Relaxed structures: Nb4V2C3

The amount of W in Nb4V2C3 was varied, by putting it in place of one V atom in cells of 36 and 18 atoms. In each cell the atoms and the lattice relaxed.

Nb4V2C3 (C2/m), relaxed in r2SCAN:
{"group": "C2/m", "cell": {"a": 15.865, "b": 3.058, "c": 4.863, "beta": 90.83}, "sites": [["C", "2b", 0, 0.5, 0], ["C", "4i", 0.1723, 0, 0.9907], ["Nb", "4i", 0.0566, 0, 0.746], ["Nb", "4i", 0.1166, 0.5, 0.2533], ["V", "4i", 0.2224, 0.5, 0.7603]]}

W substituting for V in Nb4V2C3 (C2/m), 12.5% W, relaxed in r2SCAN:
36
Lattice="-0.0264 -6.1311 4.8704 0.0302 -6.1212 -4.858 7.9475 1.5291 -0.0476" pbc="T T T"
W 4.434 -6.119 -3.653
Nb 7.079 -4.585 -3.668
Nb 1.864 -4.581 -3.642
Nb 6.107 -9.19 -1.254
Nb 6.109 -6.13 -1.251
Nb 6.105 -3.07 -1.261
Nb 0.912 -9.185 -1.231
V 3.547 -7.654 -1.179
Nb 0.91 -6.131 -1.232
V 3.545 -4.608 -1.184
Nb 0.915 -3.071 -1.241
V 3.543 -1.545 -1.185
C 2.74 -9.188 -0.052
C 2.741 -6.128 -0.053
C 2.738 -3.065 -0.059
C 2.721 -0.001 -0.079
C 7.946 -0.003 -0.053
C 5.219 -10.708 0.014
C 7.947 -9.188 -0.044
C 0.011 -7.656 0.014
C 5.211 -7.657 0.023
C 0.002 -4.599 0.002
C 5.211 -4.598 0.02
C 5.216 -1.547 0.005
V 4.404 -9.176 1.147
V 4.405 -6.123 1.147
V 4.4 -3.072 1.139
Nb 1.849 -7.655 1.229
Nb 7.041 -7.655 1.204
Nb 1.847 -4.593 1.224
Nb 7.041 -4.595 1.2
Nb 1.833 -1.538 1.218
Nb 7.049 -1.538 1.194
Nb 0.882 -6.132 3.627
Nb 6.084 -6.137 3.601
V 3.515 -4.595 3.68

W substituting for V in Nb4V2C3 (C2/m), 12.5% W, relaxed in PBE:
36
Lattice="-0.0265 -6.1497 4.8875 0.0369 -6.1278 -4.8599 7.9654 1.5281 -0.0551" pbc="T T T"
W 4.453 -6.127 -3.658
Nb 1.873 -4.584 -3.65
Nb 7.103 -4.591 -3.678
Nb 6.122 -3.082 -1.259
Nb 0.919 -9.206 -1.219
Nb 6.126 -9.212 -1.245
V 3.558 -7.672 -1.17
Nb 0.915 -6.145 -1.224
Nb 6.127 -6.147 -1.245
V 3.555 -4.622 -1.178
Nb 0.917 -3.079 -1.236
V 3.549 -1.552 -1.183
C 2.742 -3.074 -0.056
C 2.723 -0.003 -0.077
C 7.964 -0.007 -0.059
C 5.24 -10.734 0.022
C 2.748 -9.208 -0.042
C 7.971 -9.21 -0.038
C 0.015 -7.672 0.024
C 5.232 -7.674 0.027
C 2.747 -6.142 -0.046
C 0.005 -4.609 0.007
C 5.23 -4.61 0.02
C 5.232 -1.552 0.003
V 4.422 -6.136 1.148
V 4.414 -3.079 1.136
V 4.421 -9.196 1.152
Nb 1.859 -7.671 1.234
Nb 7.063 -7.673 1.207
Nb 1.854 -4.602 1.225
Nb 7.061 -4.607 1.2
Nb 1.837 -1.541 1.215
Nb 7.068 -1.544 1.19
Nb 0.882 -6.152 3.645
Nb 6.098 -6.16 3.616
V 3.52 -4.614 3.696

W substituting for V in Nb4V2C3 (C2/m), 25% W, relaxed in r2SCAN:
18
Lattice="-0.0279 -3.0682 4.8645 0.028 -3.0676 -4.8642 7.9618 1.5338 -0.0456" pbc="T T T"
Nb 7.091 -1.53 -3.672
Nb 6.117 -3.068 -1.255
Nb 6.116 -0.001 -1.266
V 3.547 -4.599 -1.188
Nb 0.909 -3.07 -1.242
V 3.545 -1.538 -1.187
C 2.741 -3.068 -0.063
C 2.725 0 -0.076
C 7.959 0 -0.051
C 0.007 -4.602 -0.003
C 5.224 -4.592 0.004
C 5.224 -1.544 0.004
V 4.409 -3.067 1.129
Nb 1.845 -4.595 1.218
Nb 1.839 -1.539 1.218
Nb 7.062 -1.537 1.194
W 4.412 0 1.206
Nb 0.884 -3.068 3.624

W substituting for V in Nb4V2C3 (C2/m), 25% W, relaxed in PBE:
18
Lattice="-0.0206 -3.077 4.873 0.0208 -3.076 -4.8724 7.9803 1.538 -0.0337" pbc="T T T"
Nb 7.097 -1.534 -3.671
Nb 6.137 -0.001 -1.251
V 3.559 -4.61 -1.18
Nb 0.914 -3.078 -1.24
Nb 6.136 -3.077 -1.242
V 3.557 -1.544 -1.18
C 2.744 -3.076 -0.058
C 2.728 0 -0.069
C 0.006 -4.615 -0.004
C 5.24 -4.605 0.012
C 5.24 -1.548 0.012
C 7.978 0 -0.04
V 4.417 -3.076 1.135
Nb 1.842 -4.608 1.214
Nb 1.838 -1.544 1.214
Nb 7.076 -1.542 1.204
W 4.419 0 1.212
Nb 0.896 -3.077 3.635
